Sr3Tl (P4/mmm)

This crystal was derived from Sr3Al (P4/mmm) by replacing Al by Tl.

Method
r2SCAN: meta-GGA DFT (our DFT code), gave the structure
HSE06: hybrid DFT (our DFT code), relaxed for itself
PBEsol: plane-wave DFT (our DFT code), relaxed for itself
PET-OMat-S: machine-learned potential, relaxed for itself

Computing times, on virtual CPUs of a shared AMD EPYC server
Method | k-points | One run
r2SCAN (our DFT code) | 9×9×4 | 26 s on 1 CPU
r2SCAN (VASP) | 9×9×4 | not given
PBEsol (our DFT code) | 9×9×4 | 15 s on 1 CPU
r2SCAN+D3(BJ) (GPAW) | 9×9×4 | not given
TM (VASP) | 9×9×4 | not given
HSE12s (our DFT code) | 7×7×3 | 31 s on 2 CPUs
HSE06 (our DFT code) | 7×7×3 | 27 s on 2 CPUs
PET-OMat-S | n/a | under 1 s on 1 CPU
One run is the wall time to compute the 4-atom cell from scratch, at fixed geometry with those k-points, plus any analysis of its bands, orbitals and charges, which differs between methods.

The Fermi velocity is from interpolated bands, which at times puts it 10 to 20% too low. HSE06 tends to make a metal's bands too wide and its moments too large, so a GGA is often nearer to measurement. The density of states is a broadened average over interpolated bands, and can be 20% or more from the value at the Fermi level itself.

Structure
The crystal is tetragonal (P4/mmm). Its primitive cell in extended XYZ format, in Å:
4
Lattice="4.1463 0 0 0 4.1463 0 0 0 10.4506" pbc="T T T"
Tl 0 0 5.225
Sr 0 0 0
Sr 2.073 2.073 3.297
Sr 2.073 2.073 7.153

Stability
At 0 K, PBEsol finds no imaginary vibration at the zone centre.

Properties
Property | r2SCAN | HSE06 | PBEsol | PET-OMat-S
Formation energy (eV/atom) | −0.269 | −0.249 | −0.238 | −0.226
Volume per atom (Å³) | 44.92 | 45.30 | 42.43 | 44.83
Bulk modulus (GPa) | 18 | 17 | 18 | 15
Density of states at E_F (states/eV per atom) | 0.89 | 0.55 | 1.00 | n/a
Shear modulus (GPa) | 12 | n/a | 12 | 10
Debye temperature from elasticity (K) | 153 | n/a | 153 | 140
Highest phonon at Γ (cm⁻¹) | n/a | n/a | 104 | 95
Mean Fermi velocity (10⁵ m/s) | 3.9 | 4.5 | 3.1 | n/a

It has no band gap in r2SCAN, and the states at the Fermi level are mainly Tl p and Sr d. It has none in HSE12s or HSE06 either. With 12×12×5 k-points in place of 9×9×4, r2SCAN gives a density of states at E_F of 0.81 states/eV per atom. Local-orbital LDA in the program SIESTA disagrees on the volume per atom, giving 38.83 Å³.